Relaxed structures: ICl3

Hydrostatic pressure was applied to ICl3. The atoms and the lattice relaxed at each pressure.

ICl3 (P-1), relaxed in rVV10 (our DFT code):
{"group": "P-1", "cell": {"a": 5.449, "b": 5.665, "c": 8.364, "alpha": 71.73, "beta": 77.64, "gamma": 80.86}, "sites": [["Cl", "2i", 0.1313, 0.2972, 0.8587], ["Cl", "2i", 0.2161, 0.7181, 0.4696], ["Cl", "2i", 0.466, 0.2817, 0.2061], ["I", "2i", 0.1841, 0.0012, 0.1892]]}

ICl3 (P-1), relaxed in r2SCAN+D3(BJ) (our DFT code):
{"group": "P-1", "cell": {"a": 5.457, "b": 5.723, "c": 8.348, "alpha": 72.06, "beta": 78.21, "gamma": 81.25}, "sites": [["Cl", "2i", 0.1291, 0.2907, 0.8616], ["Cl", "2i", 0.2146, 0.7274, 0.4608], ["Cl", "2i", 0.4574, 0.2745, 0.205], ["I", "2i", 0.182, 0.0013, 0.1859]]}

ICl3 (P-1), relaxed in r2SCAN+D4 (VASP):
{"group": "P-1", "cell": {"a": 5.458, "b": 5.719, "c": 8.345, "alpha": 72.07, "beta": 78.29, "gamma": 81.3}, "sites": [["Cl", "2i", 0.1294, 0.2907, 0.8617], ["Cl", "2i", 0.2144, 0.7279, 0.4599], ["Cl", "2i", 0.4563, 0.2738, 0.2055], ["I", "2i", 0.1818, 0.0013, 0.1857]]}

ICl3 (P-1), relaxed in PBEsol+D3 (SIESTA):
{"group": "P-1", "cell": {"a": 5.2, "b": 5.468, "c": 8.094, "alpha": 71.74, "beta": 74.54, "gamma": 79.55}, "sites": [["Cl", "2i", 0.1327, 0.3084, 0.8558], ["Cl", "2i", 0.218, 0.7057, 0.4751], ["Cl", "2i", 0.4717, 0.2888, 0.2037], ["I", "2i", 0.1811, 0.0001, 0.1885]]}

ICl3 (P-1), at 2 GPa, relaxed in HSE06+D3 (VASP):
{"group": "P-1", "cell": {"a": 5.286, "b": 5.582, "c": 8.126, "alpha": 71.87, "beta": 77.29, "gamma": 80.87}, "sites": [["Cl", "2i", 0.1306, 0.2966, 0.8572], ["Cl", "2i", 0.2169, 0.7239, 0.4647], ["Cl", "2i", 0.4598, 0.2745, 0.2098], ["I", "2i", 0.1823, 0.0013, 0.1876]]}

ICl3 (P-1), at 2 GPa, relaxed in rVV10 (our DFT code):
{"group": "P-1", "cell": {"a": 5.261, "b": 5.497, "c": 8.155, "alpha": 71.8, "beta": 75.4, "gamma": 79.6}, "sites": [["Cl", "2i", 0.1322, 0.3075, 0.853], ["Cl", "2i", 0.2183, 0.7108, 0.4743], ["Cl", "2i", 0.472, 0.2855, 0.2083], ["I", "2i", 0.1839, 0.0014, 0.1897]]}

ICl3 (P-1), at 2 GPa, relaxed in r2SCAN+D3(BJ) (our DFT code):
{"group": "P-1", "cell": {"a": 5.24, "b": 5.5, "c": 8.095, "alpha": 72.1, "beta": 75.93, "gamma": 79.79}, "sites": [["Cl", "2i", 0.1311, 0.3033, 0.8542], ["Cl", "2i", 0.2174, 0.7183, 0.4682], ["Cl", "2i", 0.4658, 0.2805, 0.2078], ["I", "2i", 0.1829, 0.0015, 0.1873]]}

ICl3 (P-1), at 2 GPa, relaxed in r2SCAN+D4 (VASP):
{"group": "P-1", "cell": {"a": 5.239, "b": 5.5, "c": 8.089, "alpha": 72.11, "beta": 76.0, "gamma": 79.86}, "sites": [["Cl", "2i", 0.1313, 0.3031, 0.8541], ["Cl", "2i", 0.2175, 0.7194, 0.4675], ["Cl", "2i", 0.4653, 0.2799, 0.2077], ["I", "2i", 0.183, 0.0016, 0.1871]]}

ICl3 (P-1), at 2 GPa, relaxed in PBEsol+D3 (SIESTA):
{"group": "P-1", "cell": {"a": 5.086, "b": 5.344, "c": 7.975, "alpha": 71.61, "beta": 73.1, "gamma": 78.73}, "sites": [["Cl", "2i", 0.1346, 0.3158, 0.8515], ["Cl", "2i", 0.2185, 0.7012, 0.4789], ["Cl", "2i", 0.4755, 0.291, 0.2057], ["I", "2i", 0.1799, 0.0002, 0.1891]]}

ICl3 (P-1), at 4 GPa, relaxed in HSE06+D3 (VASP):
{"group": "P-1", "cell": {"a": 5.142, "b": 5.421, "c": 7.959, "alpha": 72.08, "beta": 75.68, "gamma": 79.75}, "sites": [["Cl", "2i", 0.1317, 0.3049, 0.8518], ["Cl", "2i", 0.218, 0.7191, 0.4685], ["Cl", "2i", 0.4667, 0.2786, 0.2105], ["I", "2i", 0.1834, 0.0019, 0.1875]]}

ICl3 (P-1), at 4 GPa, relaxed in rVV10 (our DFT code):
{"group": "P-1", "cell": {"a": 5.154, "b": 5.394, "c": 8.035, "alpha": 71.87, "beta": 74.13, "gamma": 78.85}, "sites": [["Cl", "2i", 0.1325, 0.313, 0.8498], ["Cl", "2i", 0.2189, 0.7074, 0.4763], ["Cl", "2i", 0.4752, 0.2871, 0.2095], ["I", "2i", 0.1833, 0.0016, 0.1895]]}

ICl3 (P-1), at 4 GPa, relaxed in r2SCAN+D3(BJ) (our DFT code):
{"group": "P-1", "cell": {"a": 5.127, "b": 5.38, "c": 7.964, "alpha": 72.17, "beta": 74.68, "gamma": 79.0}, "sites": [["Cl", "2i", 0.1318, 0.3096, 0.8502], ["Cl", "2i", 0.218, 0.7143, 0.4712], ["Cl", "2i", 0.4703, 0.283, 0.209], ["I", "2i", 0.183, 0.0018, 0.1873]]}

ICl3 (P-1), at 4 GPa, relaxed in r2SCAN+D4 (VASP):
{"group": "P-1", "cell": {"a": 5.125, "b": 5.382, "c": 7.958, "alpha": 72.16, "beta": 74.75, "gamma": 79.08}, "sites": [["Cl", "2i", 0.1318, 0.3096, 0.8502], ["Cl", "2i", 0.218, 0.7151, 0.4706], ["Cl", "2i", 0.4696, 0.2825, 0.209], ["I", "2i", 0.183, 0.0018, 0.1873]]}

ICl3 (P-1), at 4 GPa, relaxed in PBEsol+D3 (SIESTA):
{"group": "P-1", "cell": {"a": 5.008, "b": 5.261, "c": 7.895, "alpha": 71.57, "beta": 72.07, "gamma": 78.13}, "sites": [["Cl", "2i", 0.1354, 0.3202, 0.849], ["Cl", "2i", 0.2188, 0.6985, 0.4808], ["Cl", "2i", 0.4778, 0.2921, 0.2069], ["I", "2i", 0.1788, 0.0001, 0.1892]]}

ICl3 (P-1), at 6 GPa, relaxed in HSE06+D3 (VASP):
{"group": "P-1", "cell": {"a": 5.051, "b": 5.309, "c": 7.846, "alpha": 72.24, "beta": 74.63, "gamma": 78.99}, "sites": [["Cl", "2i", 0.1322, 0.3102, 0.8481], ["Cl", "2i", 0.2183, 0.7163, 0.4707], ["Cl", "2i", 0.4711, 0.281, 0.211], ["I", "2i", 0.1839, 0.0024, 0.1872]]}

ICl3 (P-1), at 6 GPa, relaxed in rVV10 (our DFT code):
{"group": "P-1", "cell": {"a": 5.077, "b": 5.316, "c": 7.946, "alpha": 71.93, "beta": 73.22, "gamma": 78.3}, "sites": [["Cl", "2i", 0.1327, 0.3169, 0.8475], ["Cl", "2i", 0.2191, 0.7052, 0.4776], ["Cl", "2i", 0.4775, 0.288, 0.2103], ["I", "2i", 0.1827, 0.0017, 0.1892]]}

ICl3 (P-1), at 6 GPa, relaxed in r2SCAN+D3(BJ) (our DFT code):
{"group": "P-1", "cell": {"a": 5.046, "b": 5.294, "c": 7.87, "alpha": 72.23, "beta": 73.78, "gamma": 78.44}, "sites": [["Cl", "2i", 0.1321, 0.3139, 0.8476], ["Cl", "2i", 0.2183, 0.7117, 0.473], ["Cl", "2i", 0.4733, 0.2845, 0.2099], ["I", "2i", 0.1829, 0.0019, 0.1872]]}

ICl3 (P-1), at 6 GPa, relaxed in r2SCAN+D4 (VASP):
{"group": "P-1", "cell": {"a": 5.046, "b": 5.295, "c": 7.864, "alpha": 72.2, "beta": 73.88, "gamma": 78.5}, "sites": [["Cl", "2i", 0.1324, 0.3138, 0.8474], ["Cl", "2i", 0.2179, 0.7124, 0.4726], ["Cl", "2i", 0.4726, 0.2841, 0.2099], ["I", "2i", 0.1829, 0.0019, 0.1871]]}

ICl3 (P-1), at 6 GPa, relaxed in PBEsol+D3 (SIESTA):
{"group": "P-1", "cell": {"a": 4.95, "b": 5.191, "c": 7.811, "alpha": 100.46, "beta": 108.2, "gamma": 102.37}, "sites": [["Cl", "2i", 0.0172, 0.3235, 0.1529], ["Cl", "2i", 0.2991, 0.6966, 0.518], ["Cl", "2i", 0.3125, 0.2927, 0.7923], ["I", "2i", 0.3671, 0.9998, 0.189]]}
